BiSbI6 (P312)

The starting structure is that of BiI3 (P-31m), with 1/2 of the Bi replaced by Sb in one ordered arrangement.

Structure relaxed by PBE+D3(BJ) in the program VASP. Also run on that structure: the hybrid PBE0@PBE (GPAW). Relaxed separately: the machine-learned potential PET-MAD-S 1.6+D3(BJ).

Computing times, on virtual CPUs of a shared server
Method | k-points | One run
PBE+D3(BJ) (VASP) | 4×4×4 | not given
GLLB-SC (GPAW) | 4×4×4 | 61 s on 2 CPUs
PBE0@PBE (GPAW) | 3×3×2 | 69 s on 4 CPUs
PET-MAD-S 1.6+D3(BJ) | n/a | under 1 s on 1 CPU
One run is the wall time to compute the 8-atom cell from scratch, at fixed geometry with those k-points, plus any analysis of its bands, orbitals and charges, which differs between methods.

Spin-orbit coupling is left out of the properties listed below, though the crystal holds Bi and I. The formation energy's elemental references include the I2 molecule.

Property | Method and value
Band gap (eV) | PBE+D3(BJ) gives 1.85, PBE0@PBE gives 3.06
Formation energy (eV/atom) | PBE+D3(BJ) gives −0.724, PET-MAD-S 1.6+D3(BJ) gives −0.722
Volume per atom (Å³) | PBE+D3(BJ) gives 41.42, PET-MAD-S 1.6+D3(BJ) gives 41.67
Bulk modulus (GPa) | PBE+D3(BJ) gives 11, PET-MAD-S 1.6+D3(BJ) gives 11
Harmonic-mean electron mass (m_e) | PBE+D3(BJ) gives 0.342
Harmonic-mean hole mass (m_e) | PBE+D3(BJ) gives 0.91

In PBE+D3(BJ) the gap is direct; the valence edge is mainly I p; the conduction edge is mainly Bi p, Sb p and I p. Local-orbital LDA in the program SIESTA disagrees on the harmonic-mean hole mass, giving 0.52 m_e.

At 0 K, PBE+D3(BJ) finds no imaginary vibration at the zone centre.

{"space_group": "P312 (No. 149)", "abc_angstrom": [7.442, 7.442, 6.909], "angles": [90, 90, 120], "sites": [["Sb", "1c", 0.3333, 0.6667, 0], ["I", "6l", 0.0015, 0.662, 0.2589], ["Bi", "1a", 0, 0, 0]]}